Monoclinic C2N4O4Se3 from first principles

This crystal was modelled from C2N4O4S3 (C2/c) by replacing S by Se.

Method
HSE06+D3: hybrid DFT (VASP), gave the structure
r2SCAN+D3(BJ): meta-GGA DFT (our DFT code), relaxed for itself
r2SCAN: meta-GGA DFT (our DFT code), at the HSE06+D3 geometry

Computing times, on virtual CPUs of a shared AMD EPYC server
Method | k-points | One run
HSE06+D3 (VASP) | 2×2×2 | not given
r2SCAN+D3(BJ) (our DFT code) | 5×5×5 | 2.2 min on 2 CPUs
r2SCAN (our DFT code) | 5×5×5 | 77 s on 2 CPUs
PBE0 (VASP) | 2×2×2 | not given
One run is the wall time to compute the 26-atom cell from scratch, at fixed geometry with those k-points, plus any analysis of its bands, orbitals and charges, which differs between methods. Semilocal runs correct the energies, forces and stresses of HSE06+D3 (VASP) and PBE0 (VASP) for a coarse k-mesh, and a single run's time leaves them out.

The formation energy's elemental references include diamond-cubic C. HSE06+D3 (VASP): In tests on layered crystals, this functional mostly had a layer's own lattice within 1%, but put the layers 2 to 3% too far apart. The HSE06+D3 k-mesh is coarse, which can put its gap about 0.05 eV off.

Structure
data_C2N4O4Se3
_symmetry_space_group_name_H-M 'C2/c'
_symmetry_Int_Tables_number 15
_cell_length_a 14.116
_cell_length_b 8.722
_cell_length_c 8.904
_cell_angle_alpha 90
_cell_angle_beta 126.33
_cell_angle_gamma 90
loop_
_atom_site_label
_atom_site_fract_x
_atom_site_fract_y
_atom_site_fract_z
C1 0.0489 0.0445 0.7515
N1 0.1086 0.2877 0.2631
N2 0.393 0.3104 0.2267
O1 0.3522 0.2973 0.3159
O2 0.3819 0.2149 0.1171
Se1 0.1458 0.1017 0.2498
Se2 0 0.3874 0.25

Properties
Method | Band gap (eV) | Formation energy (eV/atom) | Volume per atom (Å³) | Harmonic-mean electron mass (m_e)
HSE06+D3 | 2.07 | n/a | 16.99 | 2.349
r2SCAN+D3(BJ) | 1.29 | 0.352 | 15.95 | 2.101
r2SCAN | 1.46 | n/a | n/a | 2.513

In HSE06+D3 the valence edge is mainly N p and Se p. PBE0 typically makes a semiconductor's gap 0.5 eV too wide. The hybrid PBE0 in the program VASP disagrees on the band gap, giving 2.74 eV.

Stability
In r2SCAN+D3(BJ) it is unstable against its elements.